Relaxed structures: ZrSnSe4

Biaxial strain was applied to a sheet of ZrSnSe4 in its plane. Positive strain is tensile. Only the atoms relaxed in the strained cells.

A sheet of ZrSnSe4, relaxed in r2SCAN (VASP):
6
Lattice="6.7135 0 0 0 3.8042 0 0 0 16.1944" pbc="T T F"
Se 2.258 0 6.531
Se 5.64 1.902 6.521
Zr 0 0 8.097
Sn 3.357 1.902 8.097
Se 4.455 0 9.664
Se 1.073 1.902 9.673

A sheet of ZrSnSe4, -1% biaxial strain in its plane, relaxed in r2SCAN (VASP):
6
Lattice="6.6461 0 0 0 3.7657 0 0 0 16.1944" pbc="T T F"
Se 2.232 0 6.515
Se 5.582 1.883 6.503
Zr 0 0 8.097
Sn 3.323 1.883 8.097
Se 4.414 0 9.679
Se 1.065 1.883 9.691

A sheet of ZrSnSe4, -1% biaxial strain in its plane, relaxed in PBEsol (VASP):
6
Lattice="6.6164 0 0 0 3.6808 0 0 0 16.1944" pbc="T T F"
Se 2.181 0 6.496
Se 5.556 1.84 6.481
Zr 0 0 8.097
Sn 3.308 1.84 8.097
Se 4.435 0 9.698
Se 1.06 1.84 9.713

A sheet of ZrSnSe4, -0.5% biaxial strain in its plane, relaxed in r2SCAN (VASP):
6
Lattice="6.6797 0 0 0 3.7847 0 0 0 16.1944" pbc="T T F"
Se 2.245 0 6.523
Se 5.61 1.892 6.512
Zr 0 0 8.097
Sn 3.34 1.892 8.097
Se 4.434 0 9.672
Se 1.069 1.892 9.683

A sheet of ZrSnSe4, -0.5% biaxial strain in its plane, relaxed in PBEsol (VASP):
6
Lattice="6.6498 0 0 0 3.6994 0 0 0 16.1944" pbc="T T F"
Se 2.194 0 6.505
Se 5.586 1.85 6.49
Zr 0 0 8.097
Sn 3.325 1.85 8.097
Se 4.456 0 9.69
Se 1.064 1.85 9.705

A sheet of ZrSnSe4, +0.5% biaxial strain in its plane, relaxed in r2SCAN (VASP):
6
Lattice="6.7468 0 0 0 3.8227 0 0 0 16.1944" pbc="T T F"
Se 2.271 0 6.538
Se 5.669 1.911 6.53
Zr 0 0 8.097
Sn 3.373 1.911 8.097
Se 4.476 0 9.656
Se 1.078 1.911 9.664

A sheet of ZrSnSe4, +0.5% biaxial strain in its plane, relaxed in PBEsol (VASP):
6
Lattice="6.7166 0 0 0 3.7366 0 0 0 16.1944" pbc="T T F"
Se 2.219 0 6.521
Se 5.644 1.868 6.507
Zr 0 0 8.097
Sn 3.358 1.868 8.097
Se 4.497 0 9.673
Se 1.072 1.868 9.687

A sheet of ZrSnSe4, +1% biaxial strain in its plane, relaxed in r2SCAN (VASP):
6
Lattice="6.7804 0 0 0 3.8417 0 0 0 16.1944" pbc="T T F"
Se 2.283 0 6.546
Se 5.697 1.921 6.54
Zr 0 0 8.097
Sn 3.39 1.921 8.097
Se 4.497 0 9.648
Se 1.083 1.921 9.655

A sheet of ZrSnSe4, +1% biaxial strain in its plane, relaxed in PBEsol (VASP):
6
Lattice="6.75 0 0 0 3.7551 0 0 0 16.1944" pbc="T T F"
Se 2.232 0 6.53
Se 5.674 1.878 6.516
Zr 0 0 8.097
Sn 3.375 1.878 8.097
Se 4.518 0 9.664
Se 1.076 1.878 9.678
